Relaxed structures: RuB2

In RuB2, one Ru atom in 8 was replaced by Fe, Ni or Au. All runs used one cell of 24 atoms, in which the atoms and the lattice relaxed.

Ni substituting for Ru in RuB2 (Pmmn), 1 in 8, relaxed in r2SCAN (VASP):
{"group": "Fmm2", "cell": {"a": 9.236, "b": 11.482, "c": 8.03}, "sites": [["B", "8d", 0.0922, 0, 0.3252], ["B", "8d", 0.0998, 0, 0.8149], ["B", "16e", 0.0994, 0.2499, 0.317], ["B", "16e", 0.1505, 0.1222, 0.6796], ["B", "16e", 0.1521, 0.1232, 0.1824], ["Ni", "4a", 0, 0, 0.5874], ["Ru", "4a", 0, 0, 0.0718], ["Ru", "8c", 0, 0.2495, 0.074], ["Ru", "16e", 0.2492, 0.1251, 0.9241]]}

Ni substituting for Ru in RuB2 (Pmmn), 1 in 8, relaxed in PBEsol (VASP):
{"group": "Fmm2", "cell": {"a": 9.202, "b": 11.398, "c": 7.999}, "sites": [["B", "8d", 0.0928, 0, 0.3253], ["B", "8d", 0.0995, 0, 0.8154], ["B", "16e", 0.0994, 0.25, 0.8171], ["B", "16e", 0.1503, 0.1221, 0.6794], ["B", "16e", 0.1521, 0.1232, 0.1825], ["Ni", "4a", 0, 0, 0.5849], ["Ru", "4a", 0, 0, 0.0715], ["Ru", "8c", 0, 0.2495, 0.0731], ["Ru", "16e", 0.2491, 0.1252, 0.9251]]}

Au substituting for Ru in RuB2 (Pmmn), 1 in 8, relaxed in r2SCAN (VASP):
{"group": "Fmm2", "cell": {"a": 9.366, "b": 11.603, "c": 8.122}, "sites": [["Au", "4a", 0, 0, 0.5703], ["B", "8d", 0.0976, 0, 0.3127], ["B", "8d", 0.1001, 0, 0.8248], ["B", "16e", 0.097, 0.2495, 0.3195], ["B", "16e", 0.153, 0.1242, 0.1822], ["B", "16e", 0.1567, 0.1302, 0.6827], ["Ru", "4a", 0, 0, 0.0741], ["Ru", "8c", 0, 0.2464, 0.0779], ["Ru", "16e", 0.2485, 0.126, 0.9218]]}

Au substituting for Ru in RuB2 (Pmmn), 1 in 8, relaxed in PBEsol (VASP):
{"group": "Fmm2", "cell": {"a": 9.332, "b": 11.505, "c": 8.09}, "sites": [["Au", "4a", 0, 0, 0.5691], ["B", "8d", 0.0981, 0, 0.3128], ["B", "8d", 0.1001, 0, 0.8247], ["B", "16e", 0.0971, 0.2495, 0.3197], ["B", "16e", 0.153, 0.1243, 0.1819], ["B", "16e", 0.1564, 0.1296, 0.6827], ["Ru", "4a", 0, 0, 0.0735], ["Ru", "8c", 0, 0.2467, 0.0769], ["Ru", "16e", 0.2487, 0.1261, 0.9229]]}
